La3InS (Pm-3m)

This crystal was modelled from La3ScO (Pm-3m) by replacing O by S, then replacing Sc by In.

How was it computed?
Structure relaxed by r2SCAN in our DFT code. Relaxed separately: the hybrid HSE06 (our DFT code), PBEsol (our DFT code) and the machine-learned potential PET-OMat-S.

Computing times, on virtual CPUs of a shared AMD EPYC server
Method | k-points | One run
r2SCAN (our DFT code) | 7×7×7 | 25 s on 1 CPU
r2SCAN (VASP) | 7×7×7 | not given
PBEsol (our DFT code) | 7×7×7 | 18 s on 1 CPU
SCAN (VASP) | 7×7×7 | not given
r2SCAN-L (VASP) | 7×7×7 | not given
M06-SX (VASP) | 6×6×6 | not given
HSE06 (our DFT code) | 7×7×7 | 24 s on 6 CPUs
PET-OMat-S | n/a | under 1 s on 1 CPU
One run is the wall time to compute the 5-atom cell from scratch, at fixed geometry with those k-points, plus any analysis of its bands, orbitals and charges, which differs between methods. M06-SX (VASP) takes its exact exchange from every second k-point along each axis.

A machine-learned potential finds that this structure, once disturbed, distorts and gains at least 97 meV per atom. The formation energy's elemental references include the S8 molecule. HSE06 tends to make a metal's bands too wide and its moments too large, so a GGA is often nearer to measurement. The density of states is a broadened average over interpolated bands, and can be 20% or more from the value at the Fermi level itself.

What does the calculation predict?
Property | r2SCAN | HSE06 | PBEsol | PET-OMat-S
Formation energy (eV/atom) | −1.116 | −1.102 | −0.962 | −0.955
Volume per atom (Å³) | 33.46 | 33.24 | 32.06 | 33.40
Bulk modulus (GPa) | n/a | 56 | 57 | 50
Density of states at E_F (states/eV per atom) | 0.58 | 0.43 | 0.63 | n/a
Shear modulus (GPa) | n/a | 31 | 28 | 25
Debye temperature from elasticity (K) | n/a | 240 | 230 | 218
Highest phonon at Γ (cm⁻¹) | 353 | 359 | 366 | 346

It has no band gap in r2SCAN, and the states at the Fermi level are mainly La d. It has none in M06-SX or HSE06 either. LDA in the program GPAW has no result, as it didn't converge within the allowed steps.

What is known of its stability?
At 0 K, r2SCAN finds no imaginary vibration at the zone centre, though PET-OMat-S finds it unstable, with imaginary vibration in a supercell of 40 atoms (down to 37i cm⁻¹).

Where are the atoms?
The crystal is cubic (Pm-3m). Its primitive cell in POSCAR format:
La3InS
1.0
5.5102 0 0
0 5.5102 0
0 0 5.5102
S In La
1 1 3
Direct
0.5 0.5 0.5
0 0 0
0 0.5 0.5
0.5 0 0.5
0.5 0.5 0